Relaxed structures: SrAlSi

In SrAlSi, every Sr atom was replaced by Ba or La. Each began in the structure of SrAlSi, and the atoms and the lattice relaxed within its symmetry.

SrAlSi (P-6m2), relaxed in PBE (Quantum ESPRESSO):
{"group": "P-6m2", "cell": {"a": 4.266, "c": 4.747}, "sites": [["Al", "1f", "2/3", "1/3", 0.5], ["Si", "1d", "1/3", "2/3", 0.5], ["Sr", "1a", 0, 0, 0]]}

SrAlSi (P-6m2), relaxed in optB88-vdW (SIESTA):
{"group": "P-6m2", "cell": {"a": 4.292, "c": 4.718}, "sites": [["Al", "1f", "2/3", "1/3", 0.5], ["Si", "1d", "1/3", "2/3", 0.5], ["Sr", "1a", 0, 0, 0]]}

BaAlSi (P-6m2), relaxed in optB88-vdW (SIESTA):
{"group": "P-6m2", "cell": {"a": 4.349, "c": 5.135}, "sites": [["Al", "1f", "2/3", "1/3", 0.5], ["Ba", "1a", 0, 0, 0], ["Si", "1d", "1/3", "2/3", 0.5]]}

LaAlSi (P-6m2), relaxed in PBEsol (our DFT code):
{"group": "P-6m2", "cell": {"a": 4.236, "c": 4.297}, "sites": [["Al", "1f", "2/3", "1/3", 0.5], ["La", "1a", 0, 0, 0], ["Si", "1d", "1/3", "2/3", 0.5]]}

LaAlSi (P-6m2), relaxed in PBE (Quantum ESPRESSO):
{"group": "P-6m2", "cell": {"a": 4.255, "c": 4.395}, "sites": [["Al", "1f", "2/3", "1/3", 0.5], ["La", "1a", 0, 0, 0], ["Si", "1d", "1/3", "2/3", 0.5]]}

LaAlSi (P-6m2), relaxed in r2SCAN (our DFT code):
{"group": "P-6m2", "cell": {"a": 4.24, "c": 4.457}, "sites": [["Al", "1f", "2/3", "1/3", 0.5], ["La", "1a", 0, 0, 0], ["Si", "1d", "1/3", "2/3", 0.5]]}

LaAlSi (P-6m2), relaxed in optB88-vdW (SIESTA):
{"group": "P-6m2", "cell": {"a": 4.278, "c": 4.416}, "sites": [["Al", "1f", "2/3", "1/3", 0.5], ["La", "1a", 0, 0, 0], ["Si", "1d", "1/3", "2/3", 0.5]]}

LaAlSi (P-6m2), held on the lattice of SrAlSi, relaxed in PBEsol (our DFT code):
{"group": "P-6m2", "cell": {"a": 4.24, "c": 4.645}, "sites": [["Al", "1f", "2/3", "1/3", 0.5], ["La", "1a", 0, 0, 0], ["Si", "1d", "1/3", "2/3", 0.5]]}

LaAlSi (P-6m2), held on the lattice of SrAlSi, relaxed in PBE (Quantum ESPRESSO):
{"group": "P-6m2", "cell": {"a": 4.266, "c": 4.747}, "sites": [["Al", "1f", "2/3", "1/3", 0.5], ["La", "1a", 0, 0, 0], ["Si", "1d", "1/3", "2/3", 0.5]]}

LaAlSi (P-6m2), held on the lattice of SrAlSi, relaxed in r2SCAN (our DFT code):
{"group": "P-6m2", "cell": {"a": 4.254, "c": 4.774}, "sites": [["Al", "1f", "2/3", "1/3", 0.5], ["La", "1a", 0, 0, 0], ["Si", "1d", "1/3", "2/3", 0.5]]}

LaAlSi (P-6m2), held on the lattice of SrAlSi, relaxed in optB88-vdW (SIESTA):
{"group": "P-6m2", "cell": {"a": 4.292, "c": 4.718}, "sites": [["Al", "1f", "2/3", "1/3", 0.5], ["La", "1a", 0, 0, 0], ["Si", "1d", "1/3", "2/3", 0.5]]}
